Relaxed structures: Ge5SSe3Te

Hydrostatic pressure was applied to Ge5SSe3Te. The atoms and the lattice relaxed at each pressure.

Ge5SSe3Te (R3m), relaxed in PBEsol (VASP):
{"group": "R3m", "cell": {"a": 3.942, "c": 49.481}, "sites": [["Ge", "3a", 0, 0, 0.0007], ["Ge", "3a", 0, 0, 0.1939], ["Ge", "3a", 0, 0, 0.4001], ["Ge", "3a", 0, 0, 0.5931], ["Ge", "3a", 0, 0, 0.7998], ["S", "3a", 0, 0, 0.5024], ["Se", "3a", 0, 0, 0.1049], ["Se", "3a", 0, 0, 0.7053], ["Se", "3a", 0, 0, 0.8985], ["Te", "3a", 0, 0, 0.3013]]}

Ge5SSe3Te (R3m), at 2 GPa, relaxed in PBEsol (VASP):
{"group": "R3m", "cell": {"a": 3.91, "c": 48.462}, "sites": [["Ge", "3a", 0, 0, 0.1995], ["Ge", "3a", 0, 0, 0.4065], ["Ge", "3a", 0, 0, 0.5991], ["Ge", "3a", 0, 0, 0.8057], ["Ge", "3a", 0, 0, 0.9986], ["S", "3a", 0, 0, 0.4984], ["Se", "3a", 0, 0, 0.1023], ["Se", "3a", 0, 0, 0.2951], ["Se", "3a", 0, 0, 0.8955], ["Te", "3a", 0, 0, 0.6992]]}

Ge5SSe3Te (R3m), at 4 GPa, relaxed in PBEsol (VASP):
{"group": "R3m", "cell": {"a": 3.881, "c": 47.663}, "sites": [["Ge", "3a", 0, 0, 0.0021], ["Ge", "3a", 0, 0, 0.1947], ["Ge", "3a", 0, 0, 0.4016], ["Ge", "3a", 0, 0, 0.5939], ["Ge", "3a", 0, 0, 0.8012], ["S", "3a", 0, 0, 0.5009], ["Se", "3a", 0, 0, 0.104], ["Se", "3a", 0, 0, 0.7045], ["Se", "3a", 0, 0, 0.8969], ["Te", "3a", 0, 0, 0.3003]]}

Ge5SSe3Te (R3m), at 8 GPa, relaxed in PBEsol (VASP):
{"group": "R3m", "cell": {"a": 3.827, "c": 46.641}, "sites": [["Ge", "3a", 0, 0, 0.1973], ["Ge", "3a", 0, 0, 0.4048], ["Ge", "3a", 0, 0, 0.5968], ["Ge", "3a", 0, 0, 0.8043], ["Ge", "3a", 0, 0, 0.9962], ["S", "3a", 0, 0, 0.501], ["Se", "3a", 0, 0, 0.1048], ["Se", "3a", 0, 0, 0.2967], ["Se", "3a", 0, 0, 0.8973], ["Te", "3a", 0, 0, 0.7007]]}

Ge5SSe3Te (R3m), at 8 GPa, relaxed in r2SCAN (VASP):
{"group": "R3m", "cell": {"a": 3.849, "c": 47.766}, "sites": [["Ge", "3a", 0, 0, 0.0012], ["Ge", "3a", 0, 0, 0.1943], ["Ge", "3a", 0, 0, 0.4008], ["Ge", "3a", 0, 0, 0.5935], ["Ge", "3a", 0, 0, 0.8004], ["S", "3a", 0, 0, 0.5018], ["Se", "3a", 0, 0, 0.1046], ["Se", "3a", 0, 0, 0.705], ["Se", "3a", 0, 0, 0.8977], ["Te", "3a", 0, 0, 0.3007]]}
